Relaxed structures: Cu3GeO4

In Cu3GeO4 at 3 GPa, every Cu atom was replaced by Mg, Zn or Pb. Each began in the structure of Cu3GeO4, and the atoms and the lattice relaxed at 3 GPa within its symmetry.

Mg3GeO4 (Cm), at 3 GPa, relaxed in rev-vdW-DF2 (Quantum ESPRESSO):
{"group": "Cm", "cell": {"a": 4.262, "b": 4.204, "c": 9.619, "beta": 100.87}, "sites": [["Ge", "2a", 0.388, 0, 0.2759], ["Mg", "2a", 0.0471, 0.5, 0.7521], ["Mg", "2a", 0.1411, 0, 0.9751], ["Mg", "2a", 0.4542, 0.5, 0.5296], ["O", "2a", 0.0439, 0, 0.7447], ["O", "2a", 0.14, 0.5, 0.9682], ["O", "2a", 0.3409, 0.5, 0.321], ["O", "2a", 0.4448, 0, 0.5165]]}

Zn3GeO4 (Cm), at 3 GPa, relaxed in rev-vdW-DF2 (Quantum ESPRESSO):
{"group": "Cm", "cell": {"a": 5.717, "b": 3.303, "c": 10.443, "beta": 100.53}, "sites": [["Ge", "2a", 0.486, 0.5, 0.7276], ["O", "2a", 0.0026, 0.5, 0.2793], ["O", "2a", 0.2526, 0.5, 0.029], ["O", "2a", 0.3075, 0, 0.6922], ["O", "2a", 0.4198, 0.5, 0.5299], ["Zn", "2a", 0.0651, 0, 0.9661], ["Zn", "2a", 0.0668, 0.5, 0.4714], ["Zn", "2a", 0.3167, 0.5, 0.2214]]}

Pb3GeO4 (Cm), at 3 GPa, relaxed in rev-vdW-DF2 (Quantum ESPRESSO):
{"group": "Cm", "cell": {"a": 4.957, "b": 4.86, "c": 11.082, "beta": 91.6}, "sites": [["Ge", "2a", 0.4997, 0, 0.2711], ["O", "2a", 0.0636, 0, 0.8126], ["O", "2a", 0.0707, 0.5, 0.9661], ["O", "2a", 0.3774, 0.5, 0.3021], ["O", "2a", 0.4315, 0, 0.4413], ["Pb", "2a", 0.03, 0.5, 0.7673], ["Pb", "2a", 0.0507, 0, 0.0205], ["Pb", "2a", 0.4763, 0.5, 0.5019]]}
